Relaxed structures: Sr2SnTiO6

In Sr2SnTiO6, every Ti atom was replaced by Nb, Hf or Pb. Each began in the structure of Sr2SnTiO6, and the atoms and the lattice relaxed within its symmetry.

Sr2SnPbO6 (Pmm2), held on the lattice of Sr2SnTiO6, relaxed in PBEsol (VASP):
{"group": "Pmm2", "cell": {"a": 3.987, "b": 7.931, "c": 4.012}, "sites": [["O", "1a", 0, 0, 0.4686], ["O", "1b", 0, 0.5, 0.5455], ["O", "1c", 0.5, 0, 0.9526], ["O", "1d", 0.5, 0.5, 0.9682], ["O", "2h", 0.5, 0.2436, 0.4231], ["Pb", "1d", 0.5, 0.5, 0.4648], ["Sn", "1c", 0.5, 0, 0.4552], ["Sr", "2g", 0, 0.2431, 0.9592]]}
